Tetragonal ZrTi2CuIn2 from first principles

This crystal was built from Zr3ZnIn2 (P4/mmm) by replacing 66.7% of the Zr by Ti in an ordered pattern, then replacing Zn by Cu.

How was it computed?
r2SCAN: meta-GGA DFT, gave the structure
PBEsol: plane-wave DFT, relaxed for itself
PET-OMat-S: machine-learned potential, relaxed for itself

Computing times, on virtual CPUs of a shared AMD EPYC server
Method | k-points | One run
r2SCAN | 7×7×7 | 78 s on 1 CPU
PBEsol | 7×7×7 | 55 s on 1 CPU
r2SCAN+SOC | 7×7×7 | 1.8 min on 2 CPUs
PET-OMat-S | n/a | under 1 s on 1 CPU
One run is the wall time to compute the 12-atom cell from scratch, at fixed geometry with those k-points, plus any analysis of its bands, orbitals and charges, which differs between methods.

The density of states is a broadened average over interpolated bands, and can be 20% or more from the value at the Fermi level itself.

Where are the atoms?
The crystal is tetragonal (I4/mmm). Its primitive cell in POSCAR format:
ZrTi2CuIn2
1.0
-2.9952 2.9952 0
-2.9952 -2.9952 0
2.9952 0 12.2646
Cu Ti Zr In
2 4 2 4
Direct
0.25 0.75 0.5
0.75 0.25 0.5
0 0 0
0.5 0.5 0
0.1771 0.1771 0.3541
0.8229 0.8229 0.6459
0.679 0.679 0.3579
0.321 0.321 0.6421
0.0862 0.5862 0.1723
0.5862 0.0862 0.1723
0.4138 0.9138 0.8277
0.9138 0.4138 0.8277

What does the calculation predict?
Property | Method and value
Formation energy (eV/atom) | r2SCAN gives −0.215, PBEsol gives −0.201, PET-OMat-S gives −0.157
Volume per atom (Å³) | r2SCAN gives 18.34, PBEsol gives 17.84, PET-OMat-S gives 18.63
Bulk modulus (GPa) | PBEsol gives 114, PET-OMat-S gives 97
Density of states within 0.4 eV of E_F (states/eV per atom) | r2SCAN gives 0.89, PBEsol gives 0.94
Shear modulus (GPa) | PBEsol gives 52, PET-OMat-S gives 38

It has no band gap in r2SCAN, and the states at the Fermi level are mainly Ti d and Zr d.

What is known of its stability?
At 0 K, r2SCAN finds no imaginary vibration at the zone centre.